Relaxed structures: GaAlO3

In GaAlO3, every O atom was replaced by S or Se. Each began in the structure of GaAlO3, and the atoms and the lattice relaxed within its symmetry.

GaAlS3 (C2/m), relaxed in PBE (VASP):
{"group": "C2/m", "cell": {"a": 15.509, "b": 3.643, "c": 7.035, "beta": 102.86}, "sites": [["Al", "4i", 0.1622, 0.5, 0.3181], ["Ga", "4i", 0.0865, 0, 0.8034], ["S", "4i", 0.0023, 0.5, 0.2557], ["S", "4i", 0.1732, 0, 0.5636], ["S", "4i", 0.1767, 0, 0.1087]]}
